Computed properties of Co2PtRhIn8 (Pmm2)

This crystal was derived from RhIn2 (P4/mmm) by making a 2 + 2 superlattice of Rh and Co (100) planes, then replacing 50% of the Rh by Pt in an ordered pattern.

Method
The geometry is from r2SCAN (VASP, 450 eV cutoff) under symmetry constraints. Values from PBEsol (VASP) and the machine-learned potential MACE-MPA-0 follow a separate relaxation.

Computing times, on virtual CPUs of a shared Intel Xeon server
Method | k-points | One run
r2SCAN (VASP) | 11×8×2 | not given
PBEsol (VASP) | 11×8×2 | not given
MACE-MPA-0 | n/a | under 1 s on 1 CPU
PBEsol+DMFT (w2dynamics) | 12×8×2 | 13 min on 16 CPUs
One run is the wall time to compute the 12-atom cell from scratch, at fixed geometry with those k-points, plus any analysis of its bands, orbitals and charges, which differs between methods. DMFT's k-points and times are for primitive cells, which can have fewer atoms, and one run covers its bands and all the iterations of its loop.

r2SCAN tends to overstate a metal's moments. The spins were started parallel, and another order may lie lower.

Structure
data_Co2PtRhIn8
_symmetry_space_group_name_H-M 'Pmm2'
_symmetry_Int_Tables_number 25
_cell_length_a 2.992
_cell_length_b 4.537
_cell_length_c 18.187
_cell_angle_alpha 90
_cell_angle_beta 90
_cell_angle_gamma 90
loop_
_atom_site_label
_atom_site_fract_x
_atom_site_fract_y
_atom_site_fract_z
Co1 0 0 0.995
Pt1 0 0 0.2409
Rh1 0 0 0.5064
Co2 0 0 0.7521
In1 0.5 0.5 0.9922
In2 0.5 0.5 0.2613
In3 0.5 0.5 0.5
In4 0.5 0.5 0.7543
In5 0.5 0 0.8734
In6 0.5 0 0.1133
In7 0.5 0 0.3784
In8 0.5 0 0.6327

Stability
At 0 K, MACE-MPA-0 finds it unstable, with imaginary vibration in a supercell of 48 atoms (down to 37i cm⁻¹).

Properties
Property | r2SCAN | PBEsol | MACE-MPA-0
Formation energy (eV/atom) | −0.164 | −0.141 | −0.143
Spin moment per atom (μB) | 0.11 | 0.03 | n/a
Volume per atom (Å³) | 20.58 | 20.14 | 21.12
Bulk modulus (GPa) | n/a | n/a | 84

It has no band gap in r2SCAN. Dynamical mean-field theory (PBEsol+DMFT in w2dynamics; U = 7.3 eV and J = 0.88 eV on Co d; U = 4.5 eV and J = 0.67 eV on Rh d) describes the paramagnet at 600 K. Such results depend on U and J. The paramagnet is a Fermi liquid. It has a mass enhancement of 1.3 and no large unscreened d moment.